Relaxed structures: C

One point defect at a time was put into pure C: C vacancy; C interstitial; F interstitial. The perfect cell has 54 atoms. Its lattice was held, and the atoms relaxed.

A neutral C interstitial in C (Fd-3m), 54-atom cell, spin-polarized, relaxed in r2SCAN:
{"group": "I-4m2", "cell": {"a": 7.553, "c": 10.681}, "sites": [["C", "2b", 0, 0, 0.5], ["C", "4e", 0, 0, 0.1673], ["C", "4f", 0, 0.5, 0.19], ["C", "4f", 0, 0.5, 0.5865], ["C", "8g", 0.1668, 0.1668, 0], ["C", "8h", 0.1678, 0.3322, 0.75], ["C", "8i", 0, 0.1645, 0.5859], ["C", "8i", 0, 0.1662, 0.9159], ["C", "8i", 0, 0.1718, 0.2478], ["C", "8i", 0, 0.3254, 0.1476], ["C", "8i", 0, 0.331, 0.5051], ["C", "8i", 0, 0.3323, 0.8321], ["C", "16j", 0.1659, 0.1698, 0.3328], ["C", "16j", 0.1691, 0.3296, 0.0766]]}

A neutral F interstitial in C (Fd-3m), 54-atom cell, relaxed in r2SCAN:
55
Lattice="3.7763 3.7763 5.3404 3.7763 -3.7763 5.3404 7.5525 0 0" pbc="T T T"
C 5.039 -0.005 0.016
C 1.248 0.415 0.598
C 3.775 0.025 0.874
C 6.309 0.008 0.893
F 1.729 -0.62 1.341
C 3.776 -1.272 1.799
C 6.309 -1.255 1.779
C 2.511 1.247 2.649
C 7.544 -1.283 2.701
C 5.039 -1.242 2.656
C 5.034 1.271 2.666
C 7.558 1.273 2.65
C 2.567 -1.392 2.814
C 5.045 -2.492 3.535
C 7.569 0.011 3.55
C 7.563 -2.514 3.562
C 5.037 0.019 3.554
C 10.063 -0.03 3.567
C 2.526 2.49 3.569
C 7.55 2.517 3.565
C 6.332 -2.442 4.379
C 3.774 0.013 4.447
C 6.303 0.04 4.443
C 6.287 2.56 4.446
C 3.787 -2.509 4.45
C 8.822 -2.531 4.477
C 8.813 0.001 4.454
C 3.793 2.519 4.462
C 8.813 2.511 4.458
C 6.343 -3.632 5.199
C 3.768 -3.741 5.311
C 8.815 -1.257 5.347
C 3.775 -1.235 5.336
C 6.309 -1.213 5.321
C 8.811 1.259 5.346
C 6.287 1.284 5.363
C 11.334 1.257 5.361
C 5.04 -1.203 6.219
C 7.556 -1.246 6.227
C 10.071 -1.248 6.23
C 7.552 1.263 6.24
C 10.071 1.262 6.234
C 5.022 1.162 6.275
C 7.552 -2.51 7.113
C 10.071 -2.508 7.118
C 5.022 -2.405 7.076
C 7.556 0 7.126
C 10.071 0.002 7.123
C 12.593 -0.041 7.134
C 12.577 2.116 7.413
C 6.309 -0.033 8.032
C 8.815 0.011 8.006
C 11.327 -0.011 8.017
C 8.813 -1.247 8.898
C 13.885 1.195 8.974

A neutral F interstitial in C (Fd-3m), 54-atom cell, relaxed in PBE:
55
Lattice="3.7882 3.7882 5.3574 3.7882 -3.7882 5.3574 7.5765 0 0" pbc="T T T"
C 5.056 -0.005 0.016
C 3.788 0.024 0.877
C 6.329 0.008 0.896
F 1.735 -0.621 1.347
C 3.788 -1.275 1.804
C 6.329 -1.259 1.785
C 7.566 -1.288 2.712
C 5.056 -1.245 2.665
C 2.518 1.251 2.658
C 5.05 1.275 2.674
C 7.583 1.277 2.659
C 2.576 -1.394 2.822
C 5.061 -2.5 3.547
C 7.587 -2.523 3.575
C 5.053 0.019 3.566
C 7.593 0.01 3.561
C 10.096 -0.03 3.578
C 2.534 2.498 3.581
C 7.574 2.525 3.577
C 6.351 -2.45 4.394
C 3.799 -2.516 4.463
C 8.85 -2.539 4.491
C 3.786 0.014 4.461
C 6.323 0.04 4.456
C 8.842 0.001 4.468
C 3.804 2.528 4.477
C 8.841 2.52 4.472
C 6.307 2.568 4.46
C 6.363 -3.645 5.217
C 3.778 -3.751 5.326
C 6.329 -1.217 5.337
C 8.843 -1.261 5.364
C 3.787 -1.238 5.352
C 6.307 1.288 5.38
C 8.839 1.263 5.364
C 11.371 1.261 5.378
C 5.039 -3.357 5.947
C 10.103 -1.252 6.249
C 5.057 -1.207 6.238
C 7.58 -1.25 6.247
C 5.039 1.164 6.294
C 7.576 1.268 6.26
C 10.103 1.266 6.254
C 7.576 -2.518 7.135
C 10.103 -2.516 7.141
C 5.039 -2.412 7.1
C 7.581 -0.001 7.148
C 10.103 0.002 7.146
C 12.633 -0.041 7.157
C 12.616 2.108 7.446
C 8.843 0.01 8.031
C 11.363 -0.011 8.043
C 6.329 -0.033 8.058
C 8.841 -1.251 8.927
C 13.928 1.199 9.001
